Computed properties of La2Cu3 (I4/mmm)

This crystal was built from La2Au3 (I4/mmm) by replacing Au by Cu.

How was it computed?
Our DFT code relaxed the cell in r2SCAN, with our DFT code's soft PAW datasets, plane waves to 500 eV, Gaussian smearing of 0.1 eV. A copy was also relaxed with PBEsol (our DFT code).

Computing times, on virtual CPUs of a shared Intel Xeon server
Method | k-points | One run
r2SCAN (our DFT code) | 9×9×9 | 80 s on 1 CPU
PBEsol (our DFT code) | 9×9×9 | 47 s on 1 CPU
mBEEF (VASP) | 9×9×9 | not given
r2SCAN+SOC (our DFT code) | 9×9×9 | 92 s on 2 CPUs
HSE06 (our DFT code) | 7×7×7 | 78 s on 4 CPUs
HISS+SOC (our DFT code) | 7×7×7 | 2.6 min on 16 CPUs
One run is the wall time to compute the 5-atom cell from scratch, at fixed geometry with those k-points, plus any analysis of its bands, orbitals and charges, which differs between methods.

A machine-learned potential finds that this structure, once disturbed, distorts and gains at least 28 meV per atom. The plasma energy is the unscreened one, from the bands' slopes on the Fermi surface, which was sampled on a fine grid of its own, and not on the k-mesh. It is not the plasmon's energy, which is shifted by transitions between bands. Among metals that have been measured, Drude fits to optical data mostly come within 10% of such values for simple and noble metals. They are up to about 40% lower for transition metals and their compounds, and lower still for strongly correlated ones. The mean over directions is a root mean square. The product ρλ of resistivity and mean free path follows from the Fermi surface alone, which was sampled on a fine grid of its own, and not on the k-mesh. It assumes one mean free path λ for all electrons, and gives neither ρ nor λ by itself. The smaller it is, the less resistivity a thin film's or wire's surfaces add. As a guide to real films it is rough: among metals that have been measured, fits to resistivity against thickness match it for some, and are larger for most, at times tenfold. The mean over directions is a harmonic one, and can be far from the value in any one direction: here the values in the basal plane and along c differ by a factor of up to 1.7.

What does the calculation predict?
Method | Formation energy (eV/atom) | Volume per atom (Å³) | Drude plasma energy (mean over directions), in eV | Resistivity times mean free path, ρλ (mean over directions), in 10⁻¹⁶ Ω m²
r2SCAN | −0.052 | 21.40 | 4.21 | 14.3
PBEsol | −0.033 | 20.45 | 4.37 | 12.5

It has no band gap in r2SCAN, and the states at the Fermi level are mainly La d. It has none in HSE06 or HISS+SOC either.

What is known of its stability?
At 0 K, PBEsol finds no imaginary vibration at the zone centre, though the machine-learned potential PET-OMat-S finds it unstable, with imaginary vibration in a supercell of 20 atoms (down to 47i cm⁻¹).

Where are the atoms?
The crystal is tetragonal (I4/mmm). Its primitive cell in POSCAR format:
La2Cu3
1.0
0 -3.5342 0
-3.5342 0 0
1.7671 -1.7671 -8.5664
La Cu
2 3
Direct
0.3897 0.6103 0.2205
0.6103 0.3897 0.7795
0 0 0
0.2211 0.7789 0.5578
0.7789 0.2211 0.4422